MoMn2Ga (Fm-3m)

The starting structure is a calculated one from the Alexandria database (agm002222792).

Structure relaxed by r2SCAN in the program VASP. Relaxed separately: PBEsol (GPAW) and the machine-learned potential MACE-MPA-0.

Computing times, on virtual CPUs of a shared Intel Xeon server
Method | k-points | One run
r2SCAN (VASP) | 11×11×11 | not given
r2SCAN (GPAW) | 11×11×11 | 2.6 min on 8 CPUs
PBEsol (GPAW) | 11×11×11 | 2.2 min on 2 CPUs
r2SCAN+SOC (VASP) | 11×11×11 | not given
MACE-MPA-0 | n/a | under 1 s on 1 CPU
PBEsol+DMFT (w2dynamics) | 10×10×10 | not given
One run is the wall time to compute the 4-atom cell from scratch, at fixed geometry with those k-points, plus any analysis of its bands, orbitals and charges, which differs between methods. DMFT's k-points and times are for primitive cells, which can have fewer atoms, and one run covers its bands and all the iterations of its loop.

r2SCAN tends to overstate a metal's moments. The formation energy's elemental references include antiferromagnetic fcc Mn. The Fermi velocity is from interpolated bands, which at times puts it 10 to 20% too low. The density of states is a broadened average over interpolated bands, and can be 20% or more from the value at the Fermi level itself. Bulk MoMn2Ga was computed with parallel spins. At its relaxed geometry under PBEsol, the lower of two antiparallel starts ends within 15 meV per magnetic atom, so the true order is left open. That test may not hold for r2SCAN, which finds much larger moments.

Property | Method and value
Formation energy (eV/atom) | PBEsol gives −0.090, MACE-MPA-0 gives −0.148
Spin moment per atom (μB) | PBEsol gives 0.25
Volume per atom (Å³) | PBEsol gives 12.46, MACE-MPA-0 gives 13.18
Bulk modulus (GPa) | PBEsol gives 250, MACE-MPA-0 gives 220
Density of states at E_F (states/eV per atom) | PBEsol gives 0.81
Shear modulus (GPa) | PBEsol gives 104, MACE-MPA-0 gives 103
Debye temperature from elasticity (K) | PBEsol gives 483, MACE-MPA-0 gives 484
Highest phonon at Γ (cm⁻¹) | PBEsol gives 262, MACE-MPA-0 gives 252
Mean Fermi velocity (10⁵ m/s) | PBEsol gives 2.3

Dynamical mean-field theory (PBEsol+DMFT in w2dynamics; U = 6 eV and J = 0.76 eV on Mn d; U = 3.2 eV and J = 0.53 eV on Mo d) describes the paramagnet at 600 K. Such results depend on U and J. The paramagnet is a metal whose quasiparticles are damped, so its mass enhancement is rough. It has a mass enhancement of 3.2 and unscreened d moments of up to 1.7 μB.

At 0 K, PBEsol finds no imaginary vibration at the zone centre.

The crystal is cubic (Fm-3m). Its primitive cell in POSCAR format:
MoMn2Ga
1.0
0 3.0661 3.0661
3.0661 0 3.0661
3.0661 3.0661 0
Mn Ga Mo
2 1 1
Direct
0.25 0.25 0.25
0.75 0.75 0.75
0.5 0.5 0.5
0 0 0